Relaxed structures: AgCuAlGaSe2Te2

In AgCuAlGaSe2Te2, a fraction x of the Al atoms was replaced by In. Every composition used one cell of 16 atoms with 2 of these sites, and the atoms and the lattice relaxed.

AgCuAlGaSe2Te2 (C2), relaxed in HSE06 (VASP):
{"group": "C2", "cell": {"a": 8.497, "b": 11.583, "c": 5.975, "beta": 134.35}, "sites": [["Ag", "2a", 0, 0.9975, 0], ["Al", "2a", 0, 0.4985, 0], ["Cu", "2b", 0, 0.7712, 0.5], ["Ga", "2b", 0, 0.2639, 0.5], ["Se", "4c", 0.2258, 0.3792, 0.4629], ["Te", "4c", 0.236, 0.639, 0.9908]]}

AgCuAlGaSe2Te2 (C2), relaxed in PBEsol (GPAW):
{"group": "C2", "cell": {"a": 8.364, "b": 11.598, "c": 5.907, "beta": 134.55}, "sites": [["Ag", "2a", 0, 0.9973, 0], ["Al", "2a", 0, 0.4987, 0], ["Cu", "2b", 0, 0.7719, 0.5], ["Ga", "2b", 0, 0.2629, 0.5], ["Se", "4c", 0.2362, 0.3791, 0.4724], ["Te", "4c", 0.235, 0.6393, 0.9815]]}

AgCuAlGaSe2Te2 (C2), relaxed in r2SCAN (VASP):
{"group": "C2", "cell": {"a": 8.447, "b": 11.581, "c": 5.954, "beta": 134.37}, "sites": [["Ag", "2a", 0, 0.9962, 0], ["Al", "2a", 0, 0.4987, 0], ["Cu", "2b", 0, 0.7716, 0.5], ["Ga", "2b", 0, 0.2638, 0.5], ["Se", "4c", 0.2292, 0.379, 0.4643], ["Te", "4c", 0.2352, 0.6397, 0.9866]]}

Ag2Cu2AlInGa2Se4Te4 (C2), relaxed in PBEsol (GPAW):
{"group": "C2", "cell": {"a": 8.467, "b": 11.804, "c": 8.396, "beta": 90.43}, "sites": [["Ag", "2a", 0, 0, 0], ["Ag", "2b", 0, 0.4921, 0.5], ["Al", "2b", 0, 0.0008, 0.5], ["Cu", "4c", 0.2475, 0.2707, 0.7446], ["Ga", "4c", 0.2475, 0.7635, 0.7488], ["In", "2a", 0, 0.5004, 0], ["Se", "4c", 0.2353, 0.881, 0.5012], ["Se", "4c", 0.2498, 0.3713, 0.9979], ["Te", "4c", 0.0067, 0.1405, 0.7442], ["Te", "4c", 0.011, 0.644, 0.2586]]}

AgCuInGaSe2Te2 (C2), relaxed in HSE06 (VASP):
{"group": "C2", "cell": {"a": 8.556, "b": 12.074, "c": 6.047, "beta": 134.34}, "sites": [["Ag", "2a", 0, 0.9951, 0], ["Cu", "2b", 0, 0.769, 0.5], ["Ga", "2b", 0, 0.2645, 0.5], ["In", "2a", 0, 0.5021, 0], ["Se", "4c", 0.2391, 0.3732, 0.4893], ["Te", "4c", 0.2491, 0.1452, 0.0075]]}

AgCuInGaSe2Te2 (C2), relaxed in PBEsol (GPAW):
{"group": "C2", "cell": {"a": 8.412, "b": 12.034, "c": 5.971, "beta": 134.48}, "sites": [["Ag", "2a", 0, 0.9958, 0], ["Cu", "2b", 0, 0.7695, 0.5], ["Ga", "2b", 0, 0.2636, 0.5], ["In", "2a", 0, 0.5014, 0], ["Se", "4c", 0.2497, 0.8734, 0.5012], ["Te", "4c", 0.2492, 0.6453, 0.9829]]}

AgCuInGaSe2Te2 (C2), relaxed in r2SCAN (VASP):
{"group": "C2", "cell": {"a": 8.496, "b": 12.088, "c": 6.022, "beta": 134.4}, "sites": [["Ag", "2a", 0, 0.9945, 0], ["Cu", "2b", 0, 0.7691, 0.5], ["Ga", "2b", 0, 0.2645, 0.5], ["In", "2a", 0, 0.502, 0], ["Se", "4c", 0.244, 0.3727, 0.4926], ["Te", "4c", 0.2498, 0.146, 0.012]]}
